Relaxed structures: LiScCoH5

One point defect at a time was put into LiScCoH5: H vacancy (3-fold site); Co-on-Li antisite. The perfect cell has 32 atoms. Its lattice was held, and the atoms relaxed.

A neutral H vacancy (3-fold site) in LiScCoH5 (P4/nmm), 32-atom cell, spin-polarized, relaxed in PBE (VASP):
31
Lattice="4.5113 -4.5113 0 4.5113 4.5113 0 4.5113 0 6.5681" pbc="T T T"
H 5.702 -3.375 1.437
H 3.392 -1.065 1.437
H 5.702 -1.065 1.437
H 7.902 1.135 1.438
H 7.898 -1.062 1.459
Co 2.291 0.036 1.458
Co 6.802 0.035 1.458
H 3.388 1.132 1.459
H 5.705 1.132 1.459
H 5.706 3.45 1.46
H 2.292 0.037 3.033
H 6.801 0.035 3.033
Li 6.65 -2.219 3.204
Li 4.548 -0.117 3.204
Li 9.059 0.189 3.203
Li 6.956 2.292 3.203
H 9.059 2.292 3.435
H 7.96 -3.319 5.003
H 5.641 -1.126 5.027
H 7.959 -1.124 5
H 10.155 -1.123 4.999
H 5.643 1.192 5
H 7.964 1.197 5.025
H 10.152 1.197 5.025
Co 9.058 2.291 5.023
H 7.964 3.385 5.025
Co 9.057 -2.221 5.136
Sc 6.805 -2.221 6.516
Sc 4.546 0.038 6.516
Sc 9.058 0.033 6.515
Sc 6.8 2.291 6.515

A neutral Co-on-Li antisite in LiScCoH5 (P4/nmm), 32-atom cell, spin-polarized, relaxed in PBE (VASP):
{"group": "I-42m", "cell": {"a": 6.38, "c": 13.136}, "sites": [["Co", "2a", 0, 0, 0], ["Co", "8i", 0.242, 0.242, 0.1363], ["H", "8i", 0.1993, 0.1993, 0.0162], ["H", "16j", 0.0014, 0.2428, 0.1477], ["H", "16j", 0.0127, 0.2588, 0.6262], ["Li", "2b", 0, 0, 0.5], ["Li", "4c", 0, 0.5, 0], ["Sc", "4d", 0, 0.5, 0.25], ["Sc", "4e", 0, 0, 0.26]]}
